Relaxed structures: RuIrCuAl

Films of RuIrCuAl with (110) faces were cut to different thicknesses. Each has the bulk's composition, and bare surfaces. The in-plane lattice was held at the bulk's, and all atoms relaxed.

RuIrCuAl (P4mm), relaxed in r2SCAN:
{"group": "P4mm", "cell": {"a": 2.875, "c": 6.334}, "sites": [["Al", "1a", 0, 0, 0.5108], ["Cu", "1b", 0.5, 0.5, 0.7335], ["Ir", "1a", 0, 0, 0.9906], ["Ru", "1b", 0.5, 0.5, 0.2651]]}

RuIrCuAl (P4mm), relaxed in PBEsol:
{"group": "P4mm", "cell": {"a": 2.852, "c": 6.385}, "sites": [["Al", "1a", 0, 0, 0.5102], ["Cu", "1b", 0.5, 0.5, 0.7346], ["Ir", "1a", 0, 0, 0.9916], ["Ru", "1b", 0.5, 0.5, 0.2637]]}

RuIrCuAl (P4mm), relaxed in r2SCAN+D3(BJ):
{"group": "P4mm", "cell": {"a": 2.864, "c": 6.291}, "sites": [["Al", "1a", 0, 0, 0.5116], ["Cu", "1b", 0.5, 0.5, 0.7327], ["Ir", "1a", 0, 0, 0.99], ["Ru", "1b", 0.5, 0.5, 0.2657]]}

The (110) surface of RuIrCuAl (P4mm), 4.0 Å film, relaxed in r2SCAN:
8
Lattice="6.3334 0 0 0 4.0659 0 0 0 15.0168" pbc="T T F"
Cu 1.698 0 6.256
Al 3.011 2.033 6.45
Ru 4.641 0 6.65
Ir 0.15 2.033 6.673
Ir 0.15 0 8.344
Ru 4.641 2.033 8.366
Al 3.011 0 8.567
Cu 1.698 2.033 8.761

The (110) surface of RuIrCuAl (P4mm), 4.0 Å film, relaxed in PBEsol:
8
Lattice="6.3853 0 0 0 4.0336 0 0 0 15.0168" pbc="T T F"
Cu 1.712 0 6.281
Al 3.046 2.017 6.422
Ru 4.672 0 6.664
Ir 0.148 2.017 6.687
Ir 0.148 0 8.33
Ru 4.672 2.017 8.353
Al 3.046 0 8.595
Cu 1.712 2.017 8.736

The (110) surface of RuIrCuAl (P4mm), 4.0 Å film, relaxed in r2SCAN+D3(BJ):
8
Lattice="6.2892 0 0 0 4.0511 0 0 0 15.0168" pbc="T T F"
Cu 1.682 0 6.239
Al 2.988 2.026 6.45
Ru 4.615 0 6.643
Ir 0.15 2.026 6.663
Ir 0.15 0 8.354
Ru 4.615 2.026 8.373
Al 2.988 0 8.566
Cu 1.682 2.026 8.778

The (110) surface of RuIrCuAl (P4mm), 6.1 Å film, relaxed in r2SCAN:
12
Lattice="6.3334 0 0 0 4.0659 0 0 0 17.0335" pbc="T T F"
Al 3.083 2.033 6.294
Cu 1.678 0 6.376
Ru 4.636 0 6.607
Ir 0.067 2.033 6.664
Ir 0.057 0 8.517
Al 3.048 0 8.517
Cu 1.805 2.033 8.517
Ru 4.662 2.033 8.517
Ru 4.636 0 10.426
Ir 0.067 2.033 10.369
Cu 1.678 0 10.657
Al 3.083 2.033 10.739

The (110) surface of RuIrCuAl (P4mm), 6.1 Å film, relaxed in PBEsol:
12
Lattice="6.3853 0 0 0 4.0336 0 0 0 17.0335" pbc="T T F"
Al 3.116 2.017 6.288
Cu 1.686 0 6.405
Ru 4.684 0 6.62
Ir 0.063 2.017 6.684
Ir 0.05 0 8.517
Al 3.079 0 8.517
Cu 1.815 2.017 8.517
Ru 4.692 2.017 8.517
Ir 0.063 2.017 10.35
Ru 4.684 0 10.413
Cu 1.686 0 10.628
Al 3.116 2.017 10.745

The (110) surface of RuIrCuAl (P4mm), 6.1 Å film, relaxed in r2SCAN+D3(BJ):
12
Lattice="6.2892 0 0 0 4.0511 0 0 0 17.0335" pbc="T T F"
Al 3.057 2.026 6.287
Cu 1.666 0 6.36
Ru 4.605 0 6.605
Ir 0.069 2.026 6.658
Ir 0.068 0 8.517
Al 3.018 0 8.517
Cu 1.796 2.026 8.517
Ru 4.628 2.026 8.517
Ru 4.605 0 10.428
Ir 0.069 2.026 10.375
Cu 1.666 0 10.673
Al 3.057 2.026 10.747

The (110) surface of RuIrCuAl (P4mm), 8.1 Å film, relaxed in r2SCAN:
16
Lattice="6.3334 0 0 0 4.0659 0 0 0 19.0503" pbc="T T F"
Cu 1.639 0 6.294
Al 3.027 2.033 6.337
Ru 4.68 0 6.581
Ir 0.151 2.033 6.694
Al 3.069 0 8.388
Ir 0.02 0 8.509
Ru 4.654 2.033 8.481
Cu 1.761 2.033 8.635
Cu 1.761 0 10.416
Ir 0.02 2.033 10.542
Ru 4.654 0 10.569
Al 3.069 2.033 10.662
Ir 0.151 0 12.356
Ru 4.68 2.033 12.47
Al 3.027 0 12.713
Cu 1.639 2.033 12.757

The (110) surface of RuIrCuAl (P4mm), 8.1 Å film, relaxed in PBEsol:
16
Lattice="6.3853 0 0 0 4.0336 0 0 0 19.0503" pbc="T T F"
Cu 1.644 0 6.327
Al 3.063 2.017 6.333
Ru 4.727 0 6.606
Ir 0.145 2.017 6.72
Al 3.098 0 8.398
Ir 0.015 0 8.523
Ru 4.694 2.017 8.49
Cu 1.771 2.017 8.638
Cu 1.771 0 10.412
Ir 0.015 2.017 10.528
Ru 4.694 0 10.56
Al 3.098 2.017 10.652
Ir 0.145 0 12.33
Ru 4.727 2.017 12.445
Al 3.063 0 12.717
Cu 1.644 2.017 12.723

The (110) surface of RuIrCuAl (P4mm), 8.1 Å film, relaxed in r2SCAN+D3(BJ):
16
Lattice="6.2892 0 0 0 4.0511 0 0 0 19.0503" pbc="T T F"
Cu 1.625 0 6.274
Al 3.003 2.026 6.334
Ru 4.654 0 6.575
Ir 0.151 2.026 6.693
Al 3.038 0 8.377
Ir 0.027 0 8.51
Ru 4.616 2.026 8.488
Cu 1.755 2.026 8.637
Cu 1.755 0 10.414
Ir 0.027 2.026 10.54
Ru 4.616 0 10.562
Al 3.038 2.026 10.673
Ir 0.151 0 12.357
Ru 4.654 2.026 12.475
Al 3.003 0 12.716
Cu 1.625 2.026 12.776

The (110) surface of RuIrCuAl (P4mm), 10.1 Å film, relaxed in r2SCAN:
20
Lattice="6.3334 0 0 0 4.0659 0 0 0 21.067" pbc="T T F"
Cu 1.645 0 6.288
Al 3.018 2.033 6.318
Ru 4.68 0 6.583
Ir 0.154 2.033 6.68
Al 3.045 0 8.4
Ir 0.044 0 8.515
Ru 4.654 2.033 8.468
Cu 1.741 2.033 8.621
Cu 1.721 0 10.534
Ru 4.661 0 10.534
Al 3.163 2.033 10.534
Ir 6.331 2.033 10.534
Cu 1.741 2.033 12.446
Ir 0.044 0 12.552
Ru 4.654 2.033 12.6
Al 3.045 0 12.667
Ir 0.154 2.033 14.387
Ru 4.68 0 14.484
Al 3.018 2.033 14.749
Cu 1.645 0 14.779

The (110) surface of RuIrCuAl (P4mm), 10.1 Å film, relaxed in PBEsol:
20
Lattice="6.3853 0 0 0 4.0336 0 0 0 21.067" pbc="T T F"
Cu 1.651 0 6.332
Al 3.058 2.017 6.321
Ru 4.725 0 6.616
Ir 0.143 2.017 6.712
Al 3.075 0 8.416
Ir 0.042 0 8.533
Ru 4.697 2.017 8.489
Cu 1.75 2.017 8.628
Cu 1.727 0 10.534
Ru 4.706 0 10.534
Al 3.183 2.017 10.534
Ir 6.378 2.017 10.534
Cu 1.75 2.017 12.439
Ir 0.042 0 12.534
Ru 4.697 2.017 12.578
Al 3.075 0 12.651
Ir 0.143 2.017 14.355
Ru 4.725 0 14.451
Cu 1.651 0 14.735
Al 3.058 2.017 14.746

The (110) surface of RuIrCuAl (P4mm), 10.1 Å film, relaxed in r2SCAN+D3(BJ):
20
Lattice="6.2892 0 0 0 4.0511 0 0 0 21.067" pbc="T T F"
Cu 1.634 0 6.282
Al 2.996 2.026 6.32
Ru 4.649 0 6.583
Ir 0.151 2.026 6.68
Al 3.017 0 8.401
Ir 0.05 0 8.519
Ru 4.617 2.026 8.475
Cu 1.732 2.026 8.62
Cu 1.714 0 10.534
Ru 4.625 0 10.534
Ir 0.003 2.026 10.534
Al 3.133 2.026 10.534
Cu 1.732 2.026 12.447
Ir 0.05 0 12.548
Ru 4.617 2.026 12.592
Al 3.017 0 12.666
Ir 0.151 2.026 14.387
Ru 4.649 0 14.484
Al 2.996 2.026 14.747
Cu 1.634 0 14.785
